Relaxed structures: CuZnO2

The amount of In in CuZnO2 was varied, by putting it in place of one Zn atom in cells of 28 and 16 atoms. In each cell the atoms and the lattice relaxed.

CuZnO2 (R3m), relaxed in r2SCAN (VASP):
{"group": "R3m", "cell": {"a": 3.195, "c": 15.696}, "sites": [["Cu", "3a", 0, 0, 0.0026], ["O", "3a", 0, 0, 0.3732], ["O", "3a", 0, 0, 0.8736], ["Zn", "3a", 0, 0, 0.5006]]}

CuZnO2 (R3m), relaxed in vdW-DF-cx (SIESTA):
{"group": "R3m", "cell": {"a": 3.21, "c": 15.668}, "sites": [["Cu", "3a", 0, 0, 0.0022], ["O", "3a", 0, 0, 0.3734], ["O", "3a", 0, 0, 0.8735], ["Zn", "3a", 0, 0, 0.5009]]}

In substituting for Zn in CuZnO2 (R3m), 14.3% In, relaxed in r2SCAN (VASP):
{"group": "R3", "cell": {"a": 8.538, "c": 15.808}, "sites": [["Cu", "3a", 0, 0, 0.4317], ["Cu", "9b", 0.0477, 0.8045, 0.1048], ["Cu", "9b", 0.1359, 0.4227, 0.43], ["In", "3a", 0, 0, 0.9283], ["O", "3a", 0, 0, 0.3024], ["O", "3a", 0, 0, 0.7949], ["O", "9b", 0.0502, 0.8007, 0.9688], ["O", "9b", 0.0518, 0.814, 0.469], ["O", "9b", 0.1384, 0.4285, 0.3004], ["O", "9b", 0.1452, 0.4322, 0.8007], ["Zn", "9b", 0.0414, 0.8109, 0.5959], ["Zn", "9b", 0.1439, 0.4349, 0.928]]}

In substituting for Zn in CuZnO2 (R3m), 14.3% In, relaxed in PBEsol (VASP):
{"group": "R3", "cell": {"a": 8.514, "c": 15.779}, "sites": [["Cu", "3a", 0, 0, 0.5687], ["Cu", "9b", 0.0476, 0.2454, 0.2368], ["Cu", "9b", 0.1386, 0.7148, 0.5627], ["In", "3a", 0, 0, 0.0731], ["O", "3a", 0, 0, 0.2068], ["O", "3a", 0, 0, 0.697], ["O", "9b", 0.0438, 0.2385, 0.3654], ["O", "9b", 0.047, 0.2352, 0.8659], ["O", "9b", 0.1342, 0.7166, 0.6966], ["O", "9b", 0.1468, 0.7176, 0.1976], ["Zn", "9b", 0.0429, 0.2323, 0.7389], ["Zn", "9b", 0.1446, 0.7087, 0.0709]]}

In substituting for Zn in CuZnO2 (R3m), 14.3% In, relaxed in vdW-DF-cx (SIESTA):
{"group": "R3", "cell": {"a": 8.58, "c": 15.786}, "sites": [["Cu", "3a", 0, 0, 0.4313], ["Cu", "9b", 0.0476, 0.8041, 0.1038], ["Cu", "9b", 0.1344, 0.4207, 0.4289], ["In", "3a", 0, 0, 0.927], ["O", "3a", 0, 0, 0.3027], ["O", "3a", 0, 0, 0.7924], ["O", "9b", 0.0505, 0.8, 0.9703], ["O", "9b", 0.0518, 0.8142, 0.4697], ["O", "9b", 0.1383, 0.4282, 0.3005], ["O", "9b", 0.1451, 0.432, 0.8011], ["Zn", "9b", 0.0417, 0.811, 0.5963], ["Zn", "9b", 0.1441, 0.435, 0.9281]]}

In substituting for Zn in CuZnO2 (R3m), 25% In, relaxed in r2SCAN (VASP) (doubtful):
{"group": "R3m", "cell": {"a": 6.513, "c": 15.848}, "sites": [["Cu", "3a", 0, 0, 0.4959], ["Cu", "9b", 0.0075, 0.5038, 0.4912], ["In", "3a", 0, 0, 0.001], ["O", "3a", 0, 0, 0.1339], ["O", "3a", 0, 0, 0.6292], ["O", "9b", 0.0023, 0.5012, 0.1279], ["O", "9b", 0.1725, 0.345, 0.9607], ["Zn", "9b", 0.1683, 0.3365, 0.3335]]}

In substituting for Zn in CuZnO2 (R3m), 25% In, relaxed in PBEsol (VASP):
{"group": "R3m", "cell": {"a": 6.489, "c": 15.819}, "sites": [["Cu", "3a", 0, 0, 0.4964], ["Cu", "9b", 0.0091, 0.5046, 0.4921], ["In", "3a", 0, 0, 0.0027], ["O", "3a", 0, 0, 0.1358], ["O", "3a", 0, 0, 0.6274], ["O", "9b", 0.003, 0.5015, 0.1275], ["O", "9b", 0.1723, 0.3447, 0.9594], ["Zn", "9b", 0.1683, 0.3367, 0.3336]]}

In substituting for Zn in CuZnO2 (R3m), 25% In, relaxed in vdW-DF-cx (SIESTA):
{"group": "R3m", "cell": {"a": 6.541, "c": 15.835}, "sites": [["Cu", "3a", 0, 0, 0.4977], ["Cu", "9b", 0.0104, 0.5052, 0.4925], ["In", "3a", 0, 0, 0.0035], ["O", "3a", 0, 0, 0.137], ["O", "3a", 0, 0, 0.6281], ["O", "9b", 0.0037, 0.5019, 0.1268], ["O", "9b", 0.1726, 0.3451, 0.959], ["Zn", "9b", 0.1682, 0.3364, 0.333]]}
